Relaxed structures: Nb6WC2N5

In Nb6WC2N5, every N atom was replaced by O, P or As. Each began in the structure of Nb6WC2N5, and the atoms and the lattice relaxed within its symmetry.

Nb6WC2O5 (P3m1), held on the lattice of Nb6WC2N5, relaxed in PBEsol (VASP):
{"group": "P3m1", "cell": {"a": 2.946, "c": 19.956}, "sites": [["C", "1c", "2/3", "1/3", 0.0052], ["C", "1c", "2/3", "1/3", 0.2852], ["Nb", "1a", 0, 0, 0.0742], ["Nb", "1a", 0, 0, 0.2166], ["Nb", "1a", 0, 0, 0.3538], ["Nb", "1a", 0, 0, 0.4966], ["Nb", "1a", 0, 0, 0.6349], ["Nb", "1a", 0, 0, 0.9368], ["O", "1c", "2/3", "1/3", 0.1454], ["O", "1c", "2/3", "1/3", 0.4246], ["O", "1c", "2/3", "1/3", 0.5668], ["O", "1c", "2/3", "1/3", 0.6953], ["O", "1c", "2/3", "1/3", 0.8663], ["W", "1a", 0, 0, 0.7983]]}
